Relaxed structures: Ti5WC3

Shear strain was applied to Ti5WC3 between [010] and [100]. The strain is the decrease of the right angle between them, in hundredths of a radian. Indices refer to the conventional cell of the ordered crystal (Cm). On the hexagonal axes of the simpler crystal in which Ti and W aren't told apart, [010] is of the type <11-20> and [100] is of the type <10-10>. Only the atoms relaxed in the strained cells.

Ti5WC3 (Cm), +1.12% shear strain between [010] and [100], relaxed in PBEsol (Quantum ESPRESSO):
9
Lattice="-3.0556 -0.0171 0 -0.0085 -1.521 -4.7391 1.4923 -6.3259 4.7469" pbc="T T T"
Ti -1.546 -2.497 -3.519
C -0.019 -3.388 -2.406
C -1.531 -0.758 -2.301
Ti -1.548 -4.288 -1.278
Ti -0.006 -1.678 -1.229
Ti -0.025 -3.617 1.182
W -1.565 -6.232 1.283
C -1.553 -4.486 2.349
Ti -0.027 -5.282 3.58

Ti5WC3 (Cm), +2.25% shear strain between [010] and [100], relaxed in PBEsol (Quantum ESPRESSO):
9
Lattice="-3.0556 -0.0344 0 -0.0172 -1.521 -4.7391 1.4566 -6.3173 4.7469" pbc="T T T"
Ti -1.564 -2.506 -3.519
C -0.038 -3.388 -2.405
C -1.534 -0.767 -2.302
Ti -1.569 -4.297 -1.277
Ti -0.012 -1.677 -1.229
Ti -0.049 -3.617 1.182
W -1.603 -6.24 1.283
C -1.579 -4.494 2.349
Ti -0.054 -5.282 3.58

Ti5WC3 (Cm), +3.38% shear strain between [010] and [100], relaxed in PBEsol (Quantum ESPRESSO):
9
Lattice="-3.0556 -0.0516 0.0001 -0.0258 -1.521 -4.7391 1.4208 -6.3087 4.7469" pbc="T T T"
Ti -1.582 -2.515 -3.519
C -0.057 -3.388 -2.404
C -1.538 -0.775 -2.303
Ti -1.589 -4.306 -1.276
Ti -0.018 -1.676 -1.23
Ti -0.074 -3.617 1.183
W -1.64 -6.248 1.282
C -1.605 -4.503 2.349
Ti -0.081 -5.284 3.579
